Monoclinic LaTi3Si4 from first principles

The starting structure is that of TiSi (Pnma), with 1/4 of the Ti replaced by La in one ordered arrangement.

How was it computed?
We optimised the atoms and lattice with plane-wave r2SCAN in VASP, keeping the symmetry. We then ran PBEsol (GPAW) on the result. For comparison we relaxed it with LDA (VASP) and the machine-learned potential PET-OMAD-S.

Computing times, on virtual CPUs of a shared server
Method | k-points | One run
r2SCAN (VASP) | 7×10×5 | not given
r2SCAN (GPAW) | 7×10×5 | 8.5 min on 8 CPUs
LDA (VASP) | 7×10×5 | not given
PBEsol (GPAW) | 7×10×5 | 2.7 min on 8 CPUs
MS2 (VASP) | 7×10×5 | not given
PET-OMAD-S | n/a | under 1 s on 1 CPU
One run is the wall time to compute the 8-atom cell from scratch, at fixed geometry with those k-points, plus any analysis of its bands, orbitals and charges, which differs between methods.

The density of states is a broadened average over interpolated bands, and can be 20% or more from the value at the Fermi level itself. The k-mesh alone can make changes of about 3% in the density of states, so its trend here is hardly resolved.

What does the calculation predict?
Property | r2SCAN | LDA | PET-OMAD-S | PBEsol
Formation energy (eV/atom) | −0.553 | −0.598 | −0.620 | n/a
Bulk modulus (GPa) | n/a | n/a | 100 | n/a
Density of states within 0.4 eV of E_F (states/eV per atom) | 0.58 | 0.61 | n/a | 0.63

What is known of its stability?
At 0 K, PET-OMAD-S finds no imaginary vibration in a supercell of 32 atoms.

Where are the atoms?
The crystal is monoclinic (Pm). Its primitive cell in JSON:
{"lattice_angstrom": [[-5.2009, 0.0, -0.1], [0.0, -3.6969, 0.0], [0.1247, 0.0, 7.4121]], "species": ["Si", "Si", "Si", "Si", "Ti", "Ti", "Ti", "La"], "fractional": [[0.1387, 0.5, 0.579], [0.8622, 0.0, 0.4932], [0.6455, 0.0, 0.9429], [0.3623, 0.5, 0.0098], [0.6292, 0.5, 0.6998], [0.1126, 0.0, 0.8258], [0.8799, 0.5, 0.1329], [0.3695, 0.0, 0.3166]]}